Relaxed structures: Mn3Si

One point defect at a time was put into Mn3Si: Mn-on-Si antisite; Mn vacancy (site 1 of 2). The perfect cell has 32 atoms. Its lattice was held, and the atoms relaxed.

Mn3Si (Pmmn), spin-polarized, relaxed in r2SCAN (second run):
{"group": "Pmmn", "origin": 2, "cell": {"a": 4.262, "b": 5.217, "c": 4.75}, "sites": [["Mn", "2a", 0.25, 0.25, 0.8627], ["Mn", "4e", 0.25, 0.002, 0.3405], ["Si", "2b", 0.25, 0.75, 0.8242]]}

A neutral Mn-on-Si antisite in Mn3Si (Pmmn), 32-atom cell, spin-polarized, relaxed in PBEsol (doubtful):
{"group": "Imm2", "cell": {"a": 8.163, "b": 10.058, "c": 8.488}, "sites": [["Mn", "2a", 0, 0, 0.1586], ["Mn", "4c", 0.2395, 0, 0.3321], ["Mn", "4c", 0.2485, 0, 0.8315], ["Mn", "4d", 0, 0.1248, 0.9133], ["Mn", "4d", 0, 0.126, 0.4107], ["Mn", "4d", 0, 0.2457, 0.1698], ["Mn", "4d", 0, 0.252, 0.6703], ["Mn", "4d", 0, 0.3746, 0.4151], ["Mn", "4d", 0, 0.3752, 0.914], ["Mn", "8e", 0.2459, 0.1244, 0.0854], ["Mn", "8e", 0.2499, 0.3761, 0.0869], ["Si", "2a", 0, 0, 0.6576], ["Si", "2b", 0, 0.5, 0.162], ["Si", "2b", 0, 0.5, 0.6631], ["Si", "8e", 0.2495, 0.249, 0.3389]]}

A neutral Mn-on-Si antisite in Mn3Si (Pmmn), 32-atom cell, spin-polarized, relaxed in r2SCAN (second run):
{"group": "Imm2", "cell": {"a": 8.523, "b": 10.435, "c": 9.5}, "sites": [["Mn", "2a", 0, 0, 0.1608], ["Mn", "4c", 0.2471, 0, 0.8209], ["Mn", "4c", 0.2476, 0.5, 0.82], ["Mn", "4d", 0, 0.1269, 0.4222], ["Mn", "4d", 0, 0.1299, 0.921], ["Mn", "4d", 0, 0.2479, 0.6821], ["Mn", "4d", 0, 0.2524, 0.18], ["Mn", "4d", 0, 0.3748, 0.9198], ["Mn", "4d", 0, 0.3752, 0.4181], ["Mn", "8e", 0.2465, 0.3735, 0.5791], ["Mn", "8e", 0.2499, 0.377, 0.0806], ["Si", "2a", 0, 0, 0.6632], ["Si", "2b", 0, 0.5, 0.163], ["Si", "2b", 0, 0.5, 0.6622], ["Si", "8e", 0.2488, 0.2484, 0.3361]]}

A neutral Mn vacancy (site 1 of 2) in Mn3Si (Pmmn), 32-atom cell, spin-polarized, relaxed in PBEsol (doubtful):
{"group": "Imm2", "cell": {"a": 8.163, "b": 10.058, "c": 8.488}, "sites": [["Mn", "2a", 0, 0, 0.1689], ["Mn", "2a", 0, 0, 0.675], ["Mn", "2b", 0, 0.5, 0.6709], ["Mn", "4d", 0, 0.1213, 0.4214], ["Mn", "4d", 0, 0.123, 0.9155], ["Mn", "4d", 0, 0.3745, 0.9252], ["Mn", "4d", 0, 0.3789, 0.4126], ["Mn", "8e", 0.2435, 0.3748, 0.0826], ["Mn", "8e", 0.2461, 0.2522, 0.3274], ["Mn", "8e", 0.2482, 0.1266, 0.0829], ["Si", "4c", 0.2454, 0.5, 0.3342], ["Si", "4c", 0.2474, 0.5, 0.8353], ["Si", "4d", 0, 0.2456, 0.165], ["Si", "4d", 0, 0.2506, 0.6626]]}

A neutral Mn vacancy (site 1 of 2) in Mn3Si (Pmmn), 32-atom cell, spin-polarized, relaxed in r2SCAN (second run):
{"group": "Imm2", "cell": {"a": 8.523, "b": 10.435, "c": 9.5}, "sites": [["Mn", "2a", 0, 0, 0.1879], ["Mn", "2a", 0, 0, 0.6827], ["Mn", "2b", 0, 0.5, 0.6783], ["Mn", "4d", 0, 0.1242, 0.9265], ["Mn", "4d", 0, 0.1251, 0.4295], ["Mn", "4d", 0, 0.3749, 0.9138], ["Mn", "4d", 0, 0.3769, 0.3891], ["Mn", "8e", 0.2376, 0.3757, 0.0902], ["Mn", "8e", 0.2415, 0.3731, 0.5756], ["Mn", "8e", 0.2479, 0.2556, 0.8203], ["Si", "4c", 0.2403, 0, 0.8366], ["Si", "4c", 0.2489, 0.5, 0.8444], ["Si", "4d", 0, 0.2418, 0.1633], ["Si", "4d", 0, 0.247, 0.6649]]}
